Relaxed structures: InAsS4

In InAsS4, every In atom was replaced by Al, Sc, Ga or Bi. Each began in the structure of InAsS4, and the atoms and the lattice relaxed within its symmetry.

InAsS4 (I-4), relaxed in PBEsol (our DFT code):
{"group": "I-4", "cell": {"a": 5.706, "c": 9.259}, "sites": [["As", "2d", 0, 0.5, 0.75], ["In", "2a", 0, 0, 0], ["S", "8g", 0.2045, 0.2497, 0.6234]]}

InAsS4 (I-4), relaxed in LDA (GPAW):
{"group": "I-4", "cell": {"a": 5.491, "c": 9.327}, "sites": [["As", "2d", 0, 0.5, 0.75], ["In", "2a", 0, 0, 0], ["S", "8g", 0.202, 0.2361, 0.6216]]}

InAsS4 (I-4), relaxed in SCAN+rVV10 (VASP):
{"group": "I-4", "cell": {"a": 5.68, "c": 9.363}, "sites": [["As", "2d", 0, 0.5, 0.75], ["In", "2a", 0, 0, 0], ["S", "8g", 0.2069, 0.251, 0.6257]]}

InAsS4 (I-4), relaxed in HSE06 (our DFT code):
{"group": "I-4", "cell": {"a": 5.903, "c": 9.332}, "sites": [["As", "2d", 0, 0.5, 0.75], ["In", "2a", 0, 0, 0], ["S", "8g", 0.2097, 0.2693, 0.6267]]}

InAsS4 (I-4), relaxed in HISS+SOC (our DFT code):
{"group": "I-4", "cell": {"a": 5.821, "c": 9.321}, "sites": [["As", "2d", 0, 0.5, 0.75], ["In", "2a", 0, 0, 0], ["S", "8g", 0.2095, 0.2676, 0.6267]]}

AlAsS4 (I-4), relaxed in PBEsol (our DFT code):
{"group": "I-4", "cell": {"a": 5.618, "c": 8.868}, "sites": [["Al", "2a", 0, 0, 0], ["As", "2d", 0, 0.5, 0.75], ["S", "8g", 0.2325, 0.264, 0.6198]]}

AlAsS4 (I-4), relaxed in LDA (GPAW):
{"group": "I-4", "cell": {"a": 5.396, "c": 9.028}, "sites": [["Al", "2a", 0, 0, 0], ["As", "2d", 0, 0.5, 0.75], ["S", "8g", 0.2312, 0.2498, 0.6191]]}

AlAsS4 (I-4), relaxed in SCAN+rVV10 (VASP):
{"group": "I-4", "cell": {"a": 5.569, "c": 9.009}, "sites": [["Al", "2a", 0, 0, 0], ["As", "2d", 0, 0.5, 0.75], ["S", "8g", 0.2339, 0.2648, 0.621]]}

AlAsS4 (I-4), relaxed in HISS+SOC (our DFT code):
{"group": "I-4", "cell": {"a": 5.697, "c": 8.904}, "sites": [["Al", "2a", 0, 0, 0], ["As", "2d", 0, 0.5, 0.75], ["S", "8g", 0.2217, 0.733, 0.8781]]}

ScAsS4 (I-4), relaxed in LDA (GPAW):
{"group": "I-4", "cell": {"a": 5.919, "c": 7.371}, "sites": [["As", "2d", 0, 0.5, 0.75], ["S", "8g", 0.1954, 0.242, 0.6075], ["Sc", "2a", 0, 0, 0]]}

ScAsS4 (I-4), relaxed in r2SCAN (VASP):
{"group": "I-4", "cell": {"a": 6.117, "c": 8.354}, "sites": [["As", "2d", 0, 0.5, 0.75], ["S", "8g", 0.2007, 0.272, 0.615], ["Sc", "2a", 0, 0, 0]]}

ScAsS4 (I-4), relaxed in SCAN+rVV10 (VASP):
{"group": "I-4", "cell": {"a": 6.068, "c": 8.086}, "sites": [["As", "2d", 0, 0.5, 0.75], ["S", "8g", 0.1996, 0.2641, 0.6136], ["Sc", "2a", 0, 0, 0]]}

ScAsS4 (I-4), relaxed in HISS+SOC (our DFT code):
{"group": "I-4", "cell": {"a": 6.143, "c": 8.417}, "sites": [["As", "2d", 0, 0.5, 0.75], ["S", "8g", 0.2009, 0.2799, 0.6157], ["Sc", "2a", 0, 0, 0]]}

GaAsS4 (I-4), relaxed in PBEsol (our DFT code):
{"group": "I-4", "cell": {"a": 5.547, "c": 9.07}, "sites": [["As", "2d", 0, 0.5, 0.75], ["Ga", "2a", 0, 0, 0], ["S", "8g", 0.2318, 0.2584, 0.6221]]}

GaAsS4 (I-4), relaxed in LDA (GPAW):
{"group": "I-4", "cell": {"a": 5.313, "c": 9.27}, "sites": [["As", "2d", 0, 0.5, 0.75], ["Ga", "2a", 0, 0, 0], ["S", "8g", 0.2278, 0.2415, 0.6212]]}

GaAsS4 (I-4), relaxed in SCAN+rVV10 (VASP):
{"group": "I-4", "cell": {"a": 5.535, "c": 9.144}, "sites": [["As", "2d", 0, 0.5, 0.75], ["Ga", "2a", 0, 0, 0], ["S", "8g", 0.2328, 0.2603, 0.6234]]}

GaAsS4 (I-4), relaxed in HSE06 (our DFT code):
{"group": "I-4", "cell": {"a": 5.732, "c": 9.052}, "sites": [["As", "2d", 0, 0.5, 0.75], ["Ga", "2a", 0, 0, 0], ["S", "8g", 0.2244, 0.7326, 0.8761]]}

GaAsS4 (I-4), relaxed in HISS+SOC (our DFT code):
{"group": "I-4", "cell": {"a": 5.651, "c": 9.037}, "sites": [["As", "2d", 0, 0.5, 0.75], ["Ga", "2a", 0, 0, 0], ["S", "8g", 0.2262, 0.7325, 0.8759]]}

BiAsS4 (I-4), unstable to distortion according to a learned potential, relaxed in LDA (GPAW):
{"group": "I-4", "cell": {"a": 6.351, "c": 6.838}, "sites": [["As", "2d", 0, 0.5, 0.75], ["Bi", "2a", 0, 0, 0], ["S", "8g", 0.1582, 0.2393, 0.5976]]}

BiAsS4 (I-4), unstable to distortion according to a learned potential, relaxed in SCAN+rVV10 (VASP) (doubtful: it relaxed to a cell whose proportions differ from the given one's by over 8%):
{"group": "I-4", "cell": {"a": 6.357, "c": 7.8}, "sites": [["As", "2d", 0, 0.5, 0.75], ["Bi", "2a", 0, 0, 0], ["S", "8g", 0.1678, 0.2536, 0.6121]]}

GaAsS4 (I-4), held on the lattice of InAsS4, relaxed in PBEsol (our DFT code):
{"group": "I-4", "cell": {"a": 5.706, "c": 9.259}, "sites": [["As", "2d", 0, 0.5, 0.75], ["Ga", "2a", 0, 0, 0], ["S", "8g", 0.227, 0.7338, 0.8766]]}

GaAsS4 (I-4), held on the lattice of InAsS4, relaxed in LDA (GPAW):
{"group": "I-4", "cell": {"a": 5.492, "c": 9.327}, "sites": [["As", "2d", 0, 0.5, 0.75], ["Ga", "2a", 0, 0, 0], ["S", "8g", 0.2302, 0.2566, 0.6225]]}

GaAsS4 (I-4), held on the lattice of InAsS4, relaxed in SCAN+rVV10 (VASP):
{"group": "I-4", "cell": {"a": 5.683, "c": 9.354}, "sites": [["As", "2d", 0, 0.5, 0.75], ["Ga", "2a", 0, 0, 0], ["S", "8g", 0.2265, 0.7339, 0.8757]]}

GaAsS4 (I-4), held on the lattice of InAsS4, relaxed in HSE06 (our DFT code):
{"group": "I-4", "cell": {"a": 5.903, "c": 9.333}, "sites": [["As", "2d", 0, 0.5, 0.75], ["Ga", "2a", 0, 0, 0], ["S", "8g", 0.2087, 0.7341, 0.8749]]}

GaAsS4 (I-4), held on the lattice of InAsS4, relaxed in HISS+SOC (our DFT code):
{"group": "I-4", "cell": {"a": 5.821, "c": 9.321}, "sites": [["As", "2d", 0, 0.5, 0.75], ["Ga", "2a", 0, 0, 0], ["S", "8g", 0.2103, 0.7341, 0.8748]]}
